TiFeCoNi (P4mm)

This crystal was built from TiFeCoPt (P4mm; itself made from CoFe by substitution) by replacing Pt by Ni.

Method
VASP relaxed the cell in PBE, with PBE PAW potentials (Ti_sv, Fe, Co, Ni), a 500 eV cutoff, Gaussian smearing of 0.1 eV. A copy was also relaxed with the machine-learned potential SevenNet-0.

Computing times, on virtual CPUs of a shared server
Method | k-points | One run
PBE (VASP) | 13×13×7 | 2.7 min on 4 CPUs
SevenNet-0 | n/a | under 1 s on 1 CPU
One run is the wall time to compute the 4-atom cell from scratch, at fixed geometry with those k-points, plus any analysis of its bands, orbitals and charges, which differs between methods.

A machine-learned potential finds that this structure, once disturbed, distorts and gains at least 7 meV per atom. The density of states is a broadened average over interpolated bands, and can be 20% or more from the value at the Fermi level itself. The Fermi velocity is from interpolated bands, which at times puts it 10 to 20% too low. The spins were started parallel, and another order may lie lower.

Structure
Tetragonal, P4mm (No. 99), with a = 3.035 Å, c = 5.335 Å
Ti 1b (1/2, 1/2, 0.259)
Fe 1a (0, 0, 0.980)
Co 1b (1/2, 1/2, 0.760)
Ni 1a (0, 0, 0.502)

Properties
Property | Method and value
Formation energy (eV/atom) | PBE gives −0.177, SevenNet-0 gives −0.212
Spin moment per atom (μB) | PBE gives 0.81
Volume per atom (Å³) | PBE gives 12.28, SevenNet-0 gives 12.27
Density of states at E_F (states/eV per atom) | PBE gives 0.88
Mean Fermi velocity (10⁵ m/s) | PBE gives 2.0

It has no band gap in PBE. The force field EAM has no result, as it relaxes the parent to another structure.

Stability
At 0 K, SevenNet-0 finds it unstable against strain.